Relaxed structures: BaIrPdO6

Films of BaIrPdO6 with (11-20) faces were cut to different thicknesses. Each has the bulk's composition, and bare surfaces. The in-plane lattice was held at the bulk's, and all atoms relaxed.

The (11-20) surface of BaIrPdO6 (P312), 5.2 Å film, spin-polarized, relaxed in PBEsol:
18
Lattice="5.6561 0 0 0 9.0606 0 0 0 17.6446" pbc="T T F"
O 2.962 6.739 5.783
O 4.263 2.863 6.982
O 4.096 8.857 7.074
Pd 3.124 1.484 7.307
Ir 2.72 7.5 7.299
O 1.762 0.012 7.448
O 1.23 6.638 7.961
Ba 0.091 4.289 8.365
O 3.66 6.921 8.789
O 1.996 2.391 8.856
Ba 5.565 8.819 9.279
O 4.426 2.107 9.684
O 3.894 4.543 10.196
Ir 2.936 2.97 10.345
Pd 2.532 6.015 10.338
O 1.56 4.326 10.57
O 1.393 7.393 10.662
O 2.694 2.209 11.861

The (11-20) surface of BaIrPdO6 (P312), 7.8 Å film, spin-polarized, relaxed in PBEsol:
27
Lattice="5.6561 0 0 0 9.0606 0 0 0 20.2603" pbc="T T F"
O 2.138 6.535 6.219
O 4.085 2.709 6.509
O 3.649 8.884 6.775
Pd 2.85 1.55 7.19
Ir 2.502 7.593 7.542
Ba 0.028 4.275 7.669
O 1.532 0.066 7.854
O 1.913 2.811 8.382
O 1.412 6.44 8.766
O 3.764 7.311 8.889
O 3.838 4.495 9.435
O 4.144 1.902 9.453
Ir 2.828 2.902 10.13
Pd 2.828 6.013 10.13
Ba 0 8.79 10.13
O 1.512 1.902 10.807
O 1.818 4.495 10.825
O 1.892 7.311 11.371
O 4.244 6.44 11.494
O 3.743 2.811 11.878
O 4.124 0.066 12.406
Ba 5.628 4.275 12.591
Ir 3.154 7.593 12.719
Pd 2.806 1.55 13.07
O 2.007 8.884 13.486
O 1.571 2.709 13.751
O 3.518 6.535 14.041

The (11-20) surface of BaIrPdO6 (P312), 10.5 Å film, spin-polarized, relaxed in PBEsol:
36
Lattice="5.6561 0 0 0 9.0606 0 0 0 22.876" pbc="T T F"
O 3.83 6.505 6.129
O 4.545 2.856 6.704
O 4.612 9.024 7.108
Pd 3.405 1.538 7.195
O 2.213 8.923 7.33
Ir 3.433 7.549 7.439
Ba 0.414 4.312 8.031
O 2.071 6.388 8.259
O 2.157 2.433 8.486
O 4.233 7.309 9.096
Ba 0.54 0.121 9.368
O 4.023 4.505 9.487
O 4.436 2.012 9.648
Pd 2.945 6.031 10.024
Ir 3.016 2.93 10.224
O 1.797 4.408 10.42
O 1.962 7.585 10.834
O 1.907 1.647 11.045
O 3.75 6.177 11.831
O 3.694 3.055 12.042
O 3.859 8.938 12.456
Ir 2.64 7.46 12.652
Pd 2.711 1.501 12.852
O 1.22 6.542 13.228
O 1.633 9.035 13.389
Ba 5.116 4.651 13.508
O 1.423 2.779 13.78
O 3.499 6.963 14.39
O 3.585 1.858 14.617
Ba 5.242 8.842 14.845
Ir 2.224 3.019 15.437
O 3.443 4.393 15.546
Pd 2.251 6.068 15.681
O 1.044 4.494 15.768
O 1.111 7.386 16.172
O 1.826 1.975 16.747
